Relaxed structures: InGaAsSb

The amount of Sn in InGaAsSb was varied, by putting it in place of one Sb atom in cells of 36 and 16 atoms. In each cell the atoms and the lattice relaxed.

Sn substituting for Sb in InGaAsSb (P3m1), 11.1% Sn, relaxed in PBE (VASP):
{"group": "R3m", "cell": {"a": 13.05, "c": 21.932}, "sites": [["As", "9b", 0.2217, 0.4435, 0.7413], ["As", "9b", 0.222, 0.444, 0.073], ["As", "9b", 0.2221, 0.111, 0.7391], ["Ga", "3a", 0, 0, 0.1074], ["Ga", "3a", 0, 0, 0.4394], ["Ga", "3a", 0, 0, 0.7742], ["Ga", "18c", 0.001, 0.3335, 0.4399], ["In", "9b", 0.2171, 0.1085, 0.9529], ["In", "9b", 0.2215, 0.443, 0.9504], ["In", "9b", 0.2219, 0.4439, 0.284], ["Sb", "3a", 0, 0, 0.2306], ["Sb", "3a", 0, 0, 0.5628], ["Sb", "18c", 0.0026, 0.3342, 0.5632], ["Sn", "3a", 0, 0, 0.8947]]}

Sn substituting for Sb in InGaAsSb (P3m1), 25% Sn, relaxed in PBE (VASP):
16
Lattice="-4.3225 -0.0004 -7.3702 4.3225 -0.0004 -7.3702 4.3225 -7.4904 -0.0005" pbc="T T T"
Sb 2.161 -6.285 -12.102
Sb -0.054 -2.489 -12.126
In 2.161 -3.731 -10.974
In 4.39 -7.475 -10.87
As 2.161 -3.742 -8.277
As -0.004 -0.005 -8.205
Ga 2.161 -6.224 -7.478
Ga 0.026 -2.496 -7.47
Ga 4.296 -2.496 -7.47
Ga 6.484 -6.258 -7.446
Sn 2.161 -6.215 -4.831
Sb 0.054 -2.489 -4.756
In 4.255 -7.474 -3.5
In 2.161 -3.803 -3.444
As 2.161 -3.738 -0.779
As 0.004 -0.005 -0.834
